Li2GaScO4 (I-4)

Li2GaScO4 was modelled from Na2GaAlO4 (I-4) by replacing Na by Li, then replacing Al by Sc.

How was it computed?
We optimised the atoms and lattice with plane-wave HSE06 in our DFT code, keeping the symmetry. We then ran r2SCAN+SOC (VASP) and RPA@r2SCAN (VASP) on the result. For comparison we relaxed it with r2SCAN (our DFT code).

Computing times, on virtual CPUs of a shared AMD EPYC server
Method | k-points | One run
HSE06 (our DFT code) | 7×7×7 | 1.7 min on 2 CPUs
r2SCAN (our DFT code) | 7×7×7 | 37 s on 1 CPU
r2SCAN (our DFT code, second run) | 7×7×7 | 18 s on 1 CPU
r2SCAN+SOC (VASP) | 7×7×7 | not given
TASK (VASP) | 7×7×7 | not given
HSEsol (our DFT code) | 4×4×4 | 38 s on 1 CPU
RPA@r2SCAN (VASP) | n/a | not given
HSE06+BSE (VASP) | 7×7×7 | not given
One run is the wall time to compute the 8-atom cell from scratch, at fixed geometry with those k-points, plus any analysis of its bands, orbitals and charges, which differs between methods. Semilocal runs correct the energies, forces and stresses of HSEsol (our DFT code) for a coarse k-mesh, and a single run's time leaves them out. The time of a method with +BSE in its name includes its semilocal bands and screening, but not the run whose gap it borrows. The RPA's time for a cell covers about twenty starts of its program, on the primitive cell and several k-meshes, which count as one run.

The RPA's numerical error is about 5 meV per atom in a crystal with a clear gap and 15 in one without, or at times three times that, so it doesn't resolve smaller differences.

Where are the atoms?
The crystal is tetragonal (I-4). Its primitive cell in extended XYZ format, in Å:
8
Lattice="-2.2559 2.2559 4.548 2.2559 -2.2559 4.548 2.2559 2.2559 -4.548" pbc="T T T"
O 1.065 -1.051 5.647
O 1.205 1.191 -1.099
O 1.191 3.307 1.099
O 1.051 1.065 3.449
Li 0 0 0
Li 2.256 0 2.274
Sc 0 2.256 2.274
Ga 0 0 4.548

Li has 4 O at 1.99 to 2.02 Å; Sc has 4 O at 1.98 Å; Ga has 4 O at 1.86 Å.

What does the calculation predict?
Band gap (eV): HSE06 gives 5.95, r2SCAN gives 4.88, r2SCAN+SOC gives 4.89
Formation energy (eV/atom): HSE06 gives −2.520, r2SCAN gives −2.620, RPA@r2SCAN gives −2.640
Volume per atom (Å³): HSE06 gives 11.57, r2SCAN gives 11.52
Harmonic-mean electron mass (m_e): r2SCAN gives 0.540
Highest TO phonon at Γ (cm⁻¹): HSE06 gives 695, r2SCAN gives 685

In HSE06 the gap is indirect. Excitons were added by the Bethe-Salpeter equation (HSE06+BSE, in VASP), on r2SCAN bands moved rigidly to the gap of HSE06. In tests, such excitons' binding energies lay 10 to 90% above those of published calculations. The ions are held still. In a polar crystal their screening weakens the real binding, at times severalfold if it is well under 1 eV. The equation's k-mesh and limited bands can put its refractive index 5% off, or 10% near the absorption edge. HSE06's gap is often 1 to 3 eV too narrow in a wide-gap crystal, and about 1 eV in a thin film, which puts the excitons too low by as much, and an index up to 15% too high. In HSE06+BSE, the lowest direct exciton's binding energy is 0.75 eV, the lowest bright exciton's energy is 5.42 eV and the mean refractive index at 589 nm is 1.86. The binding energy counts from the smallest direct gap, and that exciton is bright.

What is known of its stability?
At 0 K, HSE06 finds no imaginary vibration at the zone centre.